Relaxed structures: Ca3MoO6

In Ca3MoO6, every Ca atom was replaced by Zn, Ba or Pb. Each began in the structure of Ca3MoO6, and the atoms and the lattice relaxed within its symmetry.

Ca3MoO6 (R-3), relaxed in HSE12s:
{"group": "R-3", "cell": {"a": 9.298, "c": 10.914}, "sites": [["Ca", "18f", 0.0416, 0.2694, 0.2056], ["Mo", "3a", 0, 0, 0], ["Mo", "3b", 0, 0, 0.5], ["O", "18f", 0.0262, 0.1762, 0.8972], ["O", "18f", 0.0281, 0.1839, 0.4046]]}

Zn3MoO6 (R-3), unstable to distortion according to a learned potential, relaxed in PBEsol:
{"group": "R-3", "cell": {"a": 8.654, "c": 10.074}, "sites": [["Mo", "3a", 0, 0, 0], ["Mo", "3b", 0, 0, 0.5], ["O", "18f", 0.0033, 0.1802, 0.8868], ["O", "18f", 0.0182, 0.1926, 0.3948], ["Zn", "18f", 0.0412, 0.2746, 0.2104]]}

Zn3MoO6 (R-3), unstable to distortion according to a learned potential, relaxed in r2SCAN:
{"group": "R-3", "cell": {"a": 8.663, "c": 10.104}, "sites": [["Mo", "3a", 0, 0, 0], ["Mo", "3b", 0, 0, 0.5], ["O", "18f", 0.0059, 0.1807, 0.8866], ["O", "18f", 0.0193, 0.1931, 0.3954], ["Zn", "18f", 0.0406, 0.2733, 0.2107]]}

Zn3MoO6 (R-3), unstable to distortion according to a learned potential, relaxed in r2SCAN+rVV10:
{"group": "R-3", "cell": {"a": 8.645, "c": 10.033}, "sites": [["Mo", "3a", 0, 0, 0], ["Mo", "3b", 0, 0, 0.5], ["O", "18f", 0.007, 0.1813, 0.886], ["O", "18f", 0.0171, 0.1927, 0.395], ["Zn", "18f", 0.0405, 0.2732, 0.2095]]}

Pb3MoO6 (R-3), relaxed in PBEsol:
{"group": "R-3", "cell": {"a": 10.047, "c": 11.068}, "sites": [["Mo", "3a", 0, 0, 0], ["Mo", "3b", 0, 0, 0.5], ["O", "18f", 0.0196, 0.1645, 0.8972], ["O", "18f", 0.041, 0.1768, 0.4025], ["Pb", "18f", 0.0395, 0.2661, 0.206]]}

Pb3MoO6 (R-3), relaxed in r2SCAN:
{"group": "R-3", "cell": {"a": 10.221, "c": 10.884}, "sites": [["Mo", "3a", 0, 0, 0], ["Mo", "3b", 0, 0, 0.5], ["O", "18f", 0.0157, 0.1603, 0.8958], ["O", "18f", 0.0495, 0.1759, 0.4002], ["Pb", "18f", 0.0391, 0.2635, 0.2054]]}

Pb3MoO6 (R-3), relaxed in r2SCAN+rVV10:
{"group": "R-3", "cell": {"a": 10.177, "c": 10.797}, "sites": [["Mo", "3a", 0, 0, 0], ["Mo", "3b", 0, 0, 0.5], ["O", "18f", 0.0166, 0.1614, 0.8953], ["O", "18f", 0.0482, 0.1763, 0.3997], ["Pb", "18f", 0.0388, 0.2655, 0.2042]]}

Pb3MoO6 (R-3), relaxed in HSE12s:
{"group": "R-3", "cell": {"a": 10.265, "c": 10.746}, "sites": [["Mo", "3a", 0, 0, 0], ["Mo", "3b", 0, 0, 0.5], ["O", "18f", 0.0127, 0.1561, 0.8957], ["O", "18f", 0.0556, 0.1742, 0.3997], ["Pb", "18f", 0.0395, 0.259, 0.2064]]}

Pb3MoO6 (R-3), held on the lattice of Ca3MoO6, relaxed in HSE06:
{"group": "R-3", "cell": {"a": 9.334, "c": 10.952}, "sites": [["Mo", "3a", 0, 0, 0], ["Mo", "3b", 0, 0, 0.5], ["O", "18f", 0.0529, 0.1837, 0.8974], ["O", "18f", 0.0897, 0.1929, 0.5996], ["Pb", "18f", 0.0308, 0.259, 0.236]]}

Pb3MoO6 (R-3), held on the lattice of Ca3MoO6, relaxed in PBEsol:
{"group": "R-3", "cell": {"a": 9.299, "c": 10.89}, "sites": [["Mo", "3a", 0, 0, 0], ["Mo", "3b", 0, 0, 0.5], ["O", "18f", 0.05, 0.1842, 0.8956], ["O", "18f", 0.0907, 0.1954, 0.6005], ["Pb", "18f", 0.0346, 0.2601, 0.2338]]}

Pb3MoO6 (R-3), held on the lattice of Ca3MoO6, relaxed in r2SCAN:
{"group": "R-3", "cell": {"a": 9.347, "c": 10.938}, "sites": [["Mo", "3a", 0, 0, 0], ["Mo", "3b", 0, 0, 0.5], ["O", "18f", 0.0518, 0.1843, 0.8964], ["O", "18f", 0.09, 0.1942, 0.6003], ["Pb", "18f", 0.0322, 0.2594, 0.2353]]}

Pb3MoO6 (R-3), held on the lattice of Ca3MoO6, relaxed in r2SCAN+rVV10:
{"group": "R-3", "cell": {"a": 9.321, "c": 10.893}, "sites": [["Mo", "3a", 0, 0, 0], ["Mo", "3b", 0, 0, 0.5], ["O", "18f", 0.0513, 0.1845, 0.896], ["O", "18f", 0.09, 0.1947, 0.6007], ["Pb", "18f", 0.0333, 0.2597, 0.2347]]}
